Crystal record: Zn3Hg5S8 (Pm)

Zn3Hg5S8 was derived from CdS (R3m) by replacing 37.5% of the Cd by Zn in an ordered pattern, then replacing Cd by Hg.

Method
VASP relaxed the cell in HSE06, with PBE PAW potentials (S, Zn, Hg), a 450 eV cutoff, Gaussian smearing of 0.02 eV, 25% exact exchange screened at 0.2 1/Å, and energies, forces and stresses corrected to twice the k-points along each axis by r2SCAN's change. A copy was also relaxed with r2SCAN (VASP).

Computing times, on virtual CPUs of a shared Intel Xeon server
Method | k-points | One run
HSE06 (VASP) | 3×2×1 | 6.5 min on 4 CPUs
r2SCAN (VASP) | 6×4×2 | 3.6 min on 12 CPUs
mBJ (VASP) | 6×4×2 | 7.7 min on 2 CPUs
TM (VASP) | 6×4×2 | 43 min on 4 CPUs
revPBE0 (VASP) | 4×2×1 | 4.5 min on 8 CPUs
One run is the wall time to compute the 16-atom cell from scratch, at fixed geometry with those k-points, plus any analysis of its bands, orbitals and charges, which differs between methods. Semilocal runs correct the energies, forces and stresses of HSE06 (VASP) for a coarse k-mesh, and a single run's time leaves them out.

Spin-orbit coupling is left out of the properties listed below, though the crystal holds Hg. The formation energy's elemental references include the S8 molecule. The HSE06 k-mesh is coarse, which can put its gap about 0.1 eV off.

Properties
Method | Band gap (eV) | Formation energy (eV/atom) | Volume per atom (Å³)
HSE06 | 1.21 | −0.471 | 23.59
r2SCAN | 0.54 | −0.470 | 23.44

In HSE06 the gap is direct; the valence edge is mainly S p; the conduction edge is mainly Hg s and S s. revPBE0 typically makes a semiconductor's gap 0.6 eV too wide. The hybrid revPBE0 in the program VASP disagrees on the band gap, giving 1.93 eV. Local-orbital PBEsol+D3 in the program GPAW disagrees on the band gap, giving 0.09 eV.

Stability
At 0 K, the machine-learned potential PET-OMAD-S finds no imaginary vibration in a supercell of 64 atoms.

Structure
Monoclinic, Pm (No. 6), with a = 7.049 Å, b = 4.034 Å, c = 13.494 Å, β = 100.4°
S 1b (0.454, 1/2, 0.8081), 1a (0.926, 0, 0.8225), 1b (0.286, 1/2, 0.3059), 1a (0.745, 0, 0.3039), 1a (0.529, 0, 0.5787), 1b (0.024, 1/2, 0.5617), 1b (0.867, 1/2, 0.0532), 1a (0.334, 0, 0.0672)
Zn 1a (0.998, 0, 0.9998), 1a (0.590, 0, 0.7569), 1a (0.409, 0, 0.2451)
Hg 1b (0.499, 1/2, 0.0009), 1b (0.342, 1/2, 0.4987), 1a (0.824, 0, 0.4953), 1b (0.085, 1/2, 0.7537), 1b (0.920, 1/2, 0.2456)